Relaxed structures: WMoSe4

One point defect at a time was put into WMoSe4: Mo-on-Se antisite (next to 3 Mo); Mo vacancy; Se interstitial. The perfect cell has 24 atoms. Its lattice was held, and the atoms relaxed.

A neutral Mo-on-Se antisite (next to 3 Mo) in WMoSe4 (P-6m2), 24-atom cell, spin-polarized, relaxed in rev-vdW-DF2 (VASP):
{"group": "P3m1", "cell": {"a": 6.605, "c": 13.058}, "sites": [["Mo", "1a", 0, 0, 0.6457], ["Mo", "1c", "2/3", "1/3", 0.5026], ["Mo", "3d", 0.1624, 0.3248, 0.502], ["Se", "1a", 0, 0, 0.3713], ["Se", "1c", "2/3", "1/3", 0.1257], ["Se", "1c", "2/3", "1/3", 0.8666], ["Se", "3d", 0.1652, 0.3304, 0.867], ["Se", "3d", 0.1673, 0.3346, 0.1259], ["Se", "3d", 0.5005, 0.001, 0.374], ["Se", "3d", 0.502, 0.004, 0.6321], ["W", "1a", 0, 0, 0.9977], ["W", "3d", 0.5004, 0.0007, 0.9959]]}

A neutral Se interstitial in WMoSe4 (P-6m2), 24-atom cell, relaxed in rev-vdW-DF2 (VASP):
{"group": "P3m1", "cell": {"a": 6.605, "c": 13.058}, "sites": [["Mo", "1a", 0, 0, 0.5244], ["Mo", "3d", 0.0021, 0.501, 0.5197], ["Se", "1a", 0, 0, 0.1122], ["Se", "1a", 0, 0, 0.8526], ["Se", "1b", "1/3", "2/3", 0.3888], ["Se", "1b", "1/3", "2/3", 0.6468], ["Se", "1c", "2/3", "1/3", 0.253], ["Se", "3d", 0.0078, 0.5039, 0.1056], ["Se", "3d", 0.3291, 0.1645, 0.3951], ["Se", "3d", 0.3356, 0.1678, 0.6471], ["Se", "3d", 0.502, 0.004, 0.8514], ["W", "1b", "1/3", "2/3", 0.9741], ["W", "3d", 0.3312, 0.1656, 0.9806]]}
